Magnetic moments of Zr5FeSn3 (P63/mcm)

The starting structure is that of Zr5GaPb3 (P63/mcm), with Ga replaced by Fe, and Pb replaced by Sn.

VASP relaxed the atoms and the lattice in PBE, with PBE PAW potentials (Fe_pv, Zr_sv, Sn_d), a 520 eV cutoff, Gaussian smearing of 0.1 eV and 4×4×5 k-points along the computed cell's own vectors. The spins are collinear and spin–orbit coupling is left out, so no moment has an orbital part. An atom's moment is the part within a sphere round it, so the atoms' moments needn't add up to the cell's.

Computing times, on virtual CPUs of a shared Intel Xeon server
Method | k-points | Work | Runs | Total CPU time
PBE (VASP) | 4×4×5 | 1 cell of 18 atoms, relaxed | 4 | 2.7 h
A total includes any relaxation, mostly from another method's geometry, and further runs for band edges, spin states, other properties or references, whose cells and meshes can differ.

The PBE formation energy is against the pure elements, each relaxed by the same method, and has no fitted corrections. In a test on known compounds, such values lay typically 0.05 eV per atom from measured enthalpies, and over 0.18 in one case of ten. It doesn't show whether the crystal is stable against other compounds.

Net spin moment of the 18-atom cell: PBE gives 0.00 μB
Formation energy: PBE gives −0.508 eV/atom
Volume: PBE gives 21.26 Å³ per atom

In PBE the state given has no atom with a moment of 0.1 μB or more, and no gap or one of under 0.1 eV. Its spins started with sizes of 3 μB on Fe. The crystal was first relaxed from a start with parallel spins, and one other pattern of signs was then tried at that geometry. That ended with much the same moments as the first. An order that wasn't tried may lie lower. The relaxation kept the symmetry of the atoms and their starting spins. Any distortions of under 0.02 Å were then averaged out.

The crystal is hexagonal, P63/mcm (No. 193), with a = 8.707 Å, c = 5.829 Å. These and the sites are of the conventional cell, and the computed one has 18 atoms.

Element | Site | Position | Spin moment in PBE (μB)
Fe | 2b | 0, 0, 0 | 0.00
Zr | 4d | 1/3, 2/3, 0 | 0.00
Zr | 6g | 0, 0.2423, 3/4 | 0.00
Sn | 6g | 0, 0.4002, 1/4 | 0.00